Relaxed structures: Hf4ZrS6Se4

In Hf4ZrS6Se4, one Se atom in 12 (site 2 of 4) was replaced by As or Te. All runs used one cell of 45 atoms, in which the atoms and the lattice relaxed.

As substituting for Se (site 2 of 4) in Hf4ZrS6Se4 (P3m1), 1 in 12, relaxed in r2SCAN+D3(BJ):
{"group": "P31m", "cell": {"a": 6.377, "c": 29.828}, "sites": [["As", "1a", 0, 0, 0.0522], ["Hf", "3c", 0, 0.6667, 0.3983], ["Hf", "3c", 0, 0.6667, 0.6018], ["Hf", "3c", 0, 0.6667, 0.2039], ["Hf", "3c", 0, 0.6667, 0.8043], ["S", "1a", 0, 0, 0.2504], ["S", "1a", 0, 0, 0.4456], ["S", "1a", 0, 0, 0.6483], ["S", "1a", 0, 0, 0.8507], ["S", "2b", "1/3", "2/3", 0.2503], ["S", "2b", "1/3", "2/3", 0.4456], ["S", "2b", "1/3", "2/3", 0.6483], ["S", "2b", "1/3", "2/3", 0.8507], ["S", "3c", 0, 0.3333, 0.3509], ["S", "3c", 0, 0.3341, 0.9492], ["Se", "2b", "1/3", "2/3", 0.0518], ["Se", "3c", 0, 0.3321, 0.1499], ["Se", "3c", 0, 0.3333, 0.5478], ["Se", "3c", 0, 0.3334, 0.7504], ["Zr", "3c", 0, 0.6701, 0.9967]]}

As substituting for Se (site 2 of 4) in Hf4ZrS6Se4 (P3m1), 1 in 12, relaxed in rVV10:
{"group": "P31m", "cell": {"a": 6.443, "c": 29.808}, "sites": [["As", "1a", 0, 0, 0.0533], ["Hf", "3c", 0, 0.6667, 0.3983], ["Hf", "3c", 0, 0.6667, 0.6018], ["Hf", "3c", 0, 0.6667, 0.2048], ["Hf", "3c", 0, 0.6667, 0.8042], ["S", "1a", 0, 0, 0.252], ["S", "1a", 0, 0, 0.4463], ["S", "1a", 0, 0, 0.6488], ["S", "1a", 0, 0, 0.8512], ["S", "2b", "1/3", "2/3", 0.2518], ["S", "2b", "1/3", "2/3", 0.4463], ["S", "2b", "1/3", "2/3", 0.6488], ["S", "2b", "1/3", "2/3", 0.8512], ["S", "3c", 0, 0.3334, 0.3503], ["S", "3c", 0, 0.3345, 0.9482], ["Se", "2b", "1/3", "2/3", 0.0525], ["Se", "3c", 0, 0.3319, 0.1496], ["Se", "3c", 0, 0.3333, 0.5466], ["Se", "3c", 0, 0.3333, 0.749], ["Zr", "3c", 0, 0.6702, 0.9961]]}

As substituting for Se (site 2 of 4) in Hf4ZrS6Se4 (P3m1), 1 in 12, relaxed in r2SCAN+D3(BJ)-ATM:
{"group": "P31m", "cell": {"a": 6.385, "c": 30.03}, "sites": [["As", "1a", 0, 0, 0.0519], ["Hf", "3c", 0, 0.6667, 0.3982], ["Hf", "3c", 0, 0.6667, 0.6018], ["Hf", "3c", 0, 0.6667, 0.2036], ["Hf", "3c", 0, 0.6667, 0.8045], ["S", "1a", 0, 0, 0.2498], ["S", "1a", 0, 0, 0.4451], ["S", "1a", 0, 0, 0.648], ["S", "1a", 0, 0, 0.8506], ["S", "2b", "1/3", "2/3", 0.2497], ["S", "2b", "1/3", "2/3", 0.4451], ["S", "2b", "1/3", "2/3", 0.648], ["S", "2b", "1/3", "2/3", 0.8506], ["S", "3c", 0, 0.3333, 0.3511], ["S", "3c", 0, 0.334, 0.9497], ["Se", "2b", "1/3", "2/3", 0.0516], ["Se", "3c", 0, 0.3322, 0.15], ["Se", "3c", 0, 0.3333, 0.5482], ["Se", "3c", 0, 0.3334, 0.7509], ["Zr", "3c", 0, 0.67, 0.9968]]}

Te substituting for Se (site 2 of 4) in Hf4ZrS6Se4 (P3m1), 1 in 12, relaxed in r2SCAN+D3(BJ):
{"group": "P31m", "cell": {"a": 6.393, "c": 30.21}, "sites": [["Hf", "3c", 0, 0.6667, 0.8014], ["Hf", "3c", 0, "2/3", 0.6013], ["Hf", "3c", 0, 0.6667, 0.4004], ["Hf", "3c", 0, 0.6668, 0.2083], ["S", "1a", 0, 0, 0.2541], ["S", "1a", 0, 0, 0.447], ["S", "1a", 0, 0, 0.6471], ["S", "1a", 0, 0, 0.8472], ["S", "2b", "1/3", "2/3", 0.2541], ["S", "2b", "1/3", "2/3", 0.447], ["S", "2b", "1/3", "2/3", 0.6471], ["S", "2b", "1/3", "2/3", 0.8472], ["S", "3c", 0, 0.3298, 0.9461], ["S", "3c", 0, 0.3333, 0.3537], ["Se", "2b", "1/3", "2/3", 0.0466], ["Se", "3c", 0, "1/3", 0.5482], ["Se", "3c", 0, 0.3333, 0.7483], ["Se", "3c", 0, 0.3342, 0.1552], ["Te", "1a", 0, 0, 0.0556], ["Zr", "3c", 0, 0.6626, 0.9921]]}

Te substituting for Se (site 2 of 4) in Hf4ZrS6Se4 (P3m1), 1 in 12, relaxed in rVV10:
{"group": "P31m", "cell": {"a": 6.46, "c": 30.138}, "sites": [["Hf", "3c", 0, 0.6666, 0.8016], ["Hf", "3c", 0, "2/3", 0.6014], ["Hf", "3c", 0, 0.6667, 0.4003], ["Hf", "3c", 0, 0.6668, 0.2088], ["S", "1a", 0, 0, 0.2552], ["S", "1a", 0, 0, 0.4476], ["S", "1a", 0, 0, 0.6478], ["S", "1a", 0, 0, 0.848], ["S", "2b", "1/3", "2/3", 0.2552], ["S", "2b", "1/3", "2/3", 0.4476], ["S", "2b", "1/3", "2/3", 0.6478], ["S", "2b", "1/3", "2/3", 0.848], ["S", "3c", 0, 0.3298, 0.9453], ["S", "3c", 0, 0.3333, 0.3529], ["Se", "2b", "1/3", "2/3", 0.0476], ["Se", "3c", 0, "1/3", 0.547], ["Se", "3c", 0, 0.3333, 0.7472], ["Se", "3c", 0, 0.3345, 0.1543], ["Te", "1a", 0, 0, 0.0566], ["Zr", "3c", 0, 0.6625, 0.9918]]}

Te substituting for Se (site 2 of 4) in Hf4ZrS6Se4 (P3m1), 1 in 12, relaxed in r2SCAN+D3(BJ)-ATM:
{"group": "P31m", "cell": {"a": 6.401, "c": 30.428}, "sites": [["Hf", "3c", 0, 0.6667, 0.8015], ["Hf", "3c", 0, "2/3", 0.6013], ["Hf", "3c", 0, 0.6667, 0.4004], ["Hf", "3c", 0, 0.6668, 0.2083], ["S", "1a", 0, 0, 0.2537], ["S", "1a", 0, 0, 0.4466], ["S", "1a", 0, 0, 0.6468], ["S", "1a", 0, 0, 0.8469], ["S", "2b", "1/3", "2/3", 0.2537], ["S", "2b", "1/3", "2/3", 0.4466], ["S", "2b", "1/3", "2/3", 0.6468], ["S", "2b", "1/3", "2/3", 0.8469], ["S", "3c", 0, 0.3298, 0.9464], ["S", "3c", 0, 0.3333, 0.3541], ["Se", "2b", "1/3", "2/3", 0.0461], ["Se", "3c", 0, "1/3", 0.5486], ["Se", "3c", 0, 0.3333, 0.7487], ["Se", "3c", 0, 0.3342, 0.1555], ["Te", "1a", 0, 0, 0.0553], ["Zr", "3c", 0, 0.6627, 0.9921]]}
